Computed properties of ZrSc3B2C4 (Amm2)

ZrSc3B2C4 was modelled from Sc2BC2 (I4/mmm) by replacing 25% of the Sc by Zr in an ordered pattern.

Method
We optimised the atoms and lattice with plane-wave r2SCAN in VASP, keeping the symmetry. For comparison we relaxed it with PBEsol (VASP) and the machine-learned potential PET-OMAD-S.

Computing times, on virtual CPUs of a shared Intel Xeon server
Method | k-points | One run
r2SCAN (VASP) | 7×7×7 | 3.7 min on 2 CPUs
PBEsol (VASP) | 7×7×7 | 3.6 min on 1 CPU
LAK (VASP) | 7×7×7 | 7.3 min on 1 CPU
PET-OMAD-S | n/a | under 1 s on 1 CPU
One run is the wall time to compute the 10-atom cell from scratch, at fixed geometry with those k-points, plus any analysis of its bands, orbitals and charges, which differs between methods.

The formation energy's elemental references include diamond-cubic C. The density of states is a broadened average over interpolated bands, and can be 20% or more from the value at the Fermi level itself.

Structure
The crystal is orthorhombic (Amm2). Its primitive cell in extended XYZ format, in Å:
10
Lattice="3.3403 3.3403 0 3.3419 -3.3419 0 1.6701 1.6701 -5.3343" pbc="T T T"
B 3.34 3.34 -0.024
B 5.011 1.669 -5.334
C 3.34 3.34 -1.517
C 3.341 -0.001 -1.478
C 5.011 1.669 -3.84
C 1.67 1.67 -3.857
Zr 3.34 3.34 -3.717
Sc 3.341 -0.001 -3.693
Sc 5.011 1.669 -1.605
Sc 1.67 1.67 -1.608

Stability
At 0 K, PET-OMAD-S finds no imaginary vibration in a supercell of 80 atoms. Its r2SCAN energy of mixing from Sc2BC2 and Zr2BC2 in the I4/mmm structure is −13 meV/atom.

Properties
Formation energy (eV/atom): r2SCAN gives −0.773, PBEsol gives −0.648, PET-OMAD-S gives −0.660
Volume per atom (Å³): r2SCAN gives 11.91, PBEsol gives 11.58, PET-OMAD-S gives 11.52
Bulk modulus (GPa): PET-OMAD-S gives 151
Density of states within 0.4 eV of E_F (states/eV per atom): r2SCAN gives 0.29, PBEsol gives 0.30

It has no band gap in r2SCAN, and the states at the Fermi level are mainly Sc d and Zr d.